Relaxed structures: Ac3In

In Ac3In, one Ac atom in 18 was replaced by Ba or Hf. All runs used one cell of 24 atoms, in which the atoms and the lattice relaxed.

Ba substituting for Ac in Ac3In (P63/mmc), 1 in 18, relaxed in r2SCAN:
24
Lattice="7.72 -0.0279 5.9673 -3.886 6.7308 5.9696 -3.8358 -6.6997 5.9673" pbc="T T T"
Ac -0.077 -2.42 4.45
Ac -2.135 1.145 4.502
Ba 2.009 1.161 4.476
In 0.043 -4.461 7.441
Ac 5.669 -1.139 7.449
Ac -0.026 2.403 7.446
Ac -3.913 -4.289 7.46
Ac 2.048 -1.271 7.459
Ac -1.988 -1.22 7.47
In 3.877 2.242 7.479
In -3.868 2.255 7.461
Ac -1.819 5.508 7.475
Ac 1.821 -5.53 10.417
In 3.853 -2.26 10.443
In -3.864 -2.18 10.449
Ac -2.043 1.246 10.444
Ac 2.006 1.214 10.403
Ac 3.891 4.312 10.445
In 0.013 4.448 10.44
Ac 0.005 -2.384 10.47
Ac -5.668 1.163 10.486
Ac -2.041 -1.175 13.428
Ac 2.108 -1.125 13.417
Ac 0.077 2.393 13.439

Ba substituting for Ac in Ac3In (P63/mmc), 1 in 18, relaxed in PBEsol:
24
Lattice="7.5368 -0.0196 5.8839 -3.7876 6.5603 5.8866 -3.7514 -6.5369 5.8839" pbc="T T T"
Ac -0.055 -2.334 4.392
Ac -2.05 1.121 4.435
Ba 1.963 1.134 4.414
In 0.036 -4.349 7.337
Ac 1.995 -1.198 7.35
Ac 5.552 -1.124 7.35
Ac -0.005 2.322 7.342
Ac -3.793 -4.208 7.361
Ac -1.95 -1.165 7.361
In -3.775 2.195 7.357
In 3.787 2.188 7.374
Ac -1.78 5.396 7.372
Ac 1.78 -5.412 10.282
Ac -0.012 -2.308 10.313
In 3.757 -2.201 10.297
In -3.781 -2.133 10.304
Ac -5.549 1.145 10.329
Ac -1.988 1.185 10.295
Ac 1.965 1.164 10.269
Ac 3.781 4.228 10.302
In 0.011 4.335 10.294
Ac -1.98 -1.139 13.241
Ac 2.023 -1.112 13.232
Ac 0.045 2.313 13.249

Hf substituting for Ac in Ac3In (P63/mmc), 1 in 18, relaxed in r2SCAN:
24
Lattice="7.6034 -0.0752 5.9228 -3.8794 6.7193 5.9386 -3.7366 -6.6223 5.9228" pbc="T T T"
Hf 1.865 1.084 4.446
Ac -1.887 1.298 4.386
Ac 0.174 -2.273 4.507
Ac 2.111 -0.998 7.307
Ac 0.077 2.373 7.294
In 0.017 -4.509 7.408
Ac -2.084 -0.98 7.362
In 3.701 2.205 7.407
In -3.819 2.282 7.415
Ac -3.552 -4.284 7.508
Ac 5.706 -1.379 7.453
Ac -1.792 5.61 7.537
Ac -0.171 -2.515 10.279
Ac -2.047 1.236 10.344
Ac -5.708 1.358 10.299
In 3.796 -2.266 10.369
In -3.784 -2.091 10.365
Ac 3.765 4.265 10.409
In 0.015 4.423 10.388
Ac 1.597 -5.577 10.459
Ac 2.039 1.032 10.455
Ac 1.978 -1.364 13.314
Ac -1.935 -1.096 13.338
Ac -0.211 2.428 13.362

Hf substituting for Ac in Ac3In (P63/mmc), 1 in 18, relaxed in PBEsol:
24
Lattice="7.4363 -0.0503 5.8346 -3.7758 6.5398 5.8526 -3.6746 -6.4652 5.8346" pbc="T T T"
Ac -1.845 1.223 4.321
Ac 0.13 -2.197 4.44
Hf 1.857 1.08 4.38
Ac 2.035 -0.988 7.212
Ac 0.065 2.303 7.191
In 0.005 -4.383 7.314
Ac 5.567 -1.284 7.333
Ac -2.01 -0.99 7.263
In -3.738 2.21 7.307
In 3.636 2.158 7.281
Ac -3.52 -4.197 7.384
Ac -1.756 5.457 7.423
Ac -0.152 -2.413 10.137
In 3.711 -2.193 10.215
In -3.707 -2.08 10.21
Ac -1.987 1.179 10.195
Ac -5.57 1.279 10.175
In -0.001 4.331 10.238
Ac 1.589 -5.428 10.293
Ac 1.976 1.038 10.273
Ac 3.681 4.191 10.253
Ac 1.927 -1.272 13.115
Ac -1.904 -1.075 13.141
Ac -0.159 2.341 13.168
